Relaxed structures: Zn3TeO6

The amount of Fe in Zn3TeO6 was varied, by putting it in place of one Zn atom (site 1 of 3) in cells of 40 and 20 atoms. In each cell the atoms and the lattice relaxed.

Fe substituting for Zn (site 1 of 3) in Zn3TeO6 (R3), 8.33% Fe, spin-polarized, relaxed in r2SCAN:
{"group": "R3", "cell": {"a": 10.404, "c": 13.804}, "sites": [["Fe", "3a", 0, 0, 0.9884], ["O", "9b", 0.0161, 0.167, 0.2194], ["O", "9b", 0.0167, 0.6675, 0.2189], ["O", "9b", 0.0211, 0.8359, 0.7144], ["O", "9b", 0.0228, 0.3359, 0.7146], ["O", "9b", 0.1483, 0.1434, 0.3799], ["O", "9b", 0.1518, 0.4846, 0.2195], ["O", "9b", 0.1647, 0.6857, 0.7121], ["O", "9b", 0.1674, 0.0165, 0.8871], ["Te", "3a", 0, 0, 0.2904], ["Te", "9b", 0.0027, 0.5018, 0.291], ["Zn", "3a", 0, 0, 0.5043], ["Zn", "3a", 0, 0, 0.7756], ["Zn", "9b", 0.0014, 0.5007, 0.7774], ["Zn", "9b", 0.0015, 0.5004, 0.998], ["Zn", "9b", 0.1668, 0.3337, 0.8394]]}

Fe substituting for Zn (site 1 of 3) in Zn3TeO6 (R3), 8.33% Fe, spin-polarized, relaxed in PBEsol:
{"group": "R3", "cell": {"a": 10.409, "c": 13.829}, "sites": [["Fe", "3a", 0, 0, 0.9872], ["O", "9b", 0.0161, 0.169, 0.2194], ["O", "9b", 0.0168, 0.6701, 0.2188], ["O", "9b", 0.0201, 0.8335, 0.7158], ["O", "9b", 0.0229, 0.3356, 0.7158], ["O", "9b", 0.1487, 0.1444, 0.3811], ["O", "9b", 0.153, 0.484, 0.2195], ["O", "9b", 0.1635, 0.0153, 0.8868], ["O", "9b", 0.1679, 0.684, 0.7119], ["Te", "3a", 0, 0, 0.2904], ["Te", "9b", 0.0023, 0.5021, 0.2906], ["Zn", "3a", 0, 0, 0.5034], ["Zn", "3a", 0, 0, 0.7726], ["Zn", "9b", 0.0008, 0.4998, 0.506], ["Zn", "9b", 0.0018, 0.5009, 0.7772], ["Zn", "9b", 0.002, 0.4999, 0.9973]]}

Fe substituting for Zn (site 1 of 3) in Zn3TeO6 (R3), 16.7% Fe, spin-polarized, relaxed in r2SCAN:
20
Lattice="2.6061 -4.5139 0 2.6061 4.5139 0 -2.6061 -1.5046 9.2268" pbc="T T T"
Fe 0 0 0.139
Te 2.606 1.505 0.591
O 0.722 -1.438 1.553
O 3.606 0.093 1.553
O 0.884 1.344 1.553
Zn 2.606 -1.505 2.244
Zn 0 0 3.129
O 1.865 -2.83 3.964
O 1.828 -0.2 3.964
O 1.519 3.031 3.964
Zn 0 -3.009 4.67
Te 2.606 -1.505 5.204
O 0.709 -4.514 6.182
O 0.949 -1.643 6.182
O 0.949 1.643 6.182
Zn 0 0 6.834
Zn 0 -3.009 7.698
O -0.784 -1.345 8.563
O 1.557 -0.006 8.563
O -0.773 1.352 8.563

Fe substituting for Zn (site 1 of 3) in Zn3TeO6 (R3), 16.7% Fe, spin-polarized, relaxed in PBEsol:
20
Lattice="2.6069 -4.5153 0 2.6069 4.5153 0 -2.6069 -1.5051 9.214" pbc="T T T"
Fe 0 0 0.138
Te 2.607 1.505 0.596
O 0.725 -1.424 1.554
O 3.618 0.084 1.554
O 0.871 1.34 1.554
Zn 2.607 -1.505 2.245
Zn 0 0 3.129
O 1.859 -2.833 3.947
O 1.831 -0.193 3.947
O 1.524 3.026 3.947
Zn 0 -3.01 4.668
Te 2.607 -1.505 5.201
O 0.713 -4.498 6.18
O 0.932 -1.649 6.18
O 0.962 1.632 6.18
Zn 0 0 6.822
Zn 0 -3.01 7.698
O -0.802 -1.347 8.543
O 1.567 -0.021 8.543
O -0.766 1.368 8.543
